Relaxed structures: ZrTa4C5

One point defect at a time was put into ZrTa4C5: Zr vacancy; Ta vacancy (site 1 of 2). The perfect cell has 50 atoms. Its lattice was held, and the atoms relaxed.

ZrTa4C5 (I4/mmm), relaxed in r2SCAN+SOC:
{"group": "I4/mmm", "cell": {"a": 3.188, "c": 22.494}, "sites": [["C", "2a", 0, 0, 0], ["C", "4e", 0, 0, 0.2002], ["C", "4e", 0, 0, 0.3974], ["Ta", "4e", 0, 0, 0.1011], ["Ta", "4e", 0, 0, 0.2994], ["Zr", "2b", 0, 0, 0.5]]}

A neutral Zr vacancy in ZrTa4C5 (I4/mmm), 50-atom cell, relaxed in r2SCAN:
{"group": "I4/m", "cell": {"a": 7.131, "c": 22.503}, "sites": [["C", "2a", 0, 0, 0], ["C", "4e", 0, 0, 0.1993], ["C", "4e", 0, 0, 0.3967], ["C", "8h", 0.1006, 0.6962, 0.5], ["C", "16i", 0.1002, 0.6998, 0.2998], ["C", "16i", 0.1011, 0.7002, 0.1018], ["Ta", "4e", 0, 0, 0.1001], ["Ta", "4e", 0, 0, 0.2969], ["Ta", "16i", 0.0947, 0.707, 0.4024], ["Ta", "16i", 0.1017, 0.6979, 0.1993], ["Zr", "8h", 0.1101, 0.6985, 0]]}

A neutral Zr vacancy in ZrTa4C5 (I4/mmm), 50-atom cell, relaxed in PBEsol:
{"group": "I4/m", "cell": {"a": 7.089, "c": 22.376}, "sites": [["C", "2a", 0, 0, 0], ["C", "4e", 0, 0, 0.1994], ["C", "4e", 0, 0, 0.3972], ["C", "8h", 0.1006, 0.6975, 0.5], ["C", "16i", 0.1001, 0.7, 0.2998], ["C", "16i", 0.1007, 0.7, 0.1016], ["Ta", "4e", 0, 0, 0.1001], ["Ta", "4e", 0, 0, 0.2974], ["Ta", "16i", 0.0959, 0.7058, 0.4019], ["Ta", "16i", 0.1006, 0.6987, 0.1995], ["Zr", "8h", 0.1091, 0.6984, 0]]}

A neutral Zr vacancy in ZrTa4C5 (I4/mmm), 50-atom cell, relaxed in r2SCAN+SOC:
{"group": "I4/m", "cell": {"a": 7.129, "c": 22.494}, "sites": [["C", "2a", 0, 0, 0], ["C", "4e", 0, 0, 0.1993], ["C", "4e", 0, 0, 0.3967], ["C", "8h", 0.1006, 0.6963, 0.5], ["C", "16i", 0.1003, 0.6998, 0.2998], ["C", "16i", 0.101, 0.7002, 0.1019], ["Ta", "4e", 0, 0, 0.1002], ["Ta", "4e", 0, 0, 0.2969], ["Ta", "16i", 0.0946, 0.7071, 0.4024], ["Ta", "16i", 0.1022, 0.6976, 0.1993], ["Zr", "8h", 0.1101, 0.6985, 0]]}

A neutral Ta vacancy (site 1 of 2) in ZrTa4C5 (I4/mmm), 50-atom cell, relaxed in r2SCAN:
{"group": "I4", "cell": {"a": 7.131, "c": 22.503}, "sites": [["C", "2a", 0, 0, 0.2087], ["C", "2a", 0, 0, 0.4014], ["C", "2a", 0, 0, 0.5969], ["C", "2a", 0, 0, 0.8012], ["C", "2a", 0, 0, 0.9977], ["C", "8c", 0.1002, 0.6991, 0.3028], ["C", "8c", 0.1003, 0.6995, 0.9003], ["C", "8c", 0.1007, 0.7019, 0.4999], ["C", "8c", 0.1008, 0.6997, 0.6999], ["C", "8c", 0.1018, 0.6897, 0.0968], ["Ta", "2a", 0, 0, 0.3016], ["Ta", "2a", 0, 0, 0.5007], ["Ta", "2a", 0, 0, 0.8975], ["Ta", "8c", 0.0925, 0.7094, 0.0014], ["Ta", "8c", 0.101, 0.6991, 0.8], ["Ta", "8c", 0.1016, 0.6985, 0.4022], ["Ta", "8c", 0.117, 0.6976, 0.5978], ["Zr", "2a", 0, 0, 0.6988], ["Zr", "8c", 0.0975, 0.7033, 0.1979]]}

A neutral Ta vacancy (site 1 of 2) in ZrTa4C5 (I4/mmm), 50-atom cell, relaxed in PBEsol:
{"group": "I4", "cell": {"a": 7.089, "c": 22.376}, "sites": [["C", "2a", 0, 0, 0.2079], ["C", "2a", 0, 0, 0.4013], ["C", "2a", 0, 0, 0.5972], ["C", "2a", 0, 0, 0.801], ["C", "2a", 0, 0, 0.9981], ["C", "8c", 0.1002, 0.6992, 0.3026], ["C", "8c", 0.1002, 0.6999, 0.9003], ["C", "8c", 0.1004, 0.6997, 0.6998], ["C", "8c", 0.1004, 0.7014, 0.4999], ["C", "8c", 0.1014, 0.6914, 0.097], ["Ta", "2a", 0, 0, 0.3019], ["Ta", "2a", 0, 0, 0.5003], ["Ta", "2a", 0, 0, 0.8979], ["Ta", "8c", 0.0939, 0.7076, 0.0013], ["Ta", "8c", 0.1005, 0.6988, 0.4018], ["Ta", "8c", 0.1006, 0.6994, 0.7999], ["Ta", "8c", 0.1146, 0.6985, 0.5982], ["Zr", "2a", 0, 0, 0.699], ["Zr", "8c", 0.0977, 0.7032, 0.1982]]}

A neutral Ta vacancy (site 1 of 2) in ZrTa4C5 (I4/mmm), 50-atom cell, relaxed in r2SCAN+SOC:
{"group": "I4", "cell": {"a": 7.129, "c": 22.494}, "sites": [["C", "2a", 0, 0, 0.2088], ["C", "2a", 0, 0, 0.4014], ["C", "2a", 0, 0, 0.5969], ["C", "2a", 0, 0, 0.8012], ["C", "2a", 0, 0, 0.9977], ["C", "8c", 0.1002, 0.6991, 0.3029], ["C", "8c", 0.1003, 0.6995, 0.9003], ["C", "8c", 0.1006, 0.7019, 0.4999], ["C", "8c", 0.1008, 0.6997, 0.6999], ["C", "8c", 0.1018, 0.6897, 0.0968], ["Ta", "2a", 0, 0, 0.3017], ["Ta", "2a", 0, 0, 0.5007], ["Ta", "2a", 0, 0, 0.8975], ["Ta", "8c", 0.0925, 0.7095, 0.0014], ["Ta", "8c", 0.1011, 0.6991, 0.8], ["Ta", "8c", 0.1018, 0.6984, 0.4022], ["Ta", "8c", 0.1171, 0.6976, 0.5977], ["Zr", "2a", 0, 0, 0.6988], ["Zr", "8c", 0.0975, 0.7033, 0.1979]]}
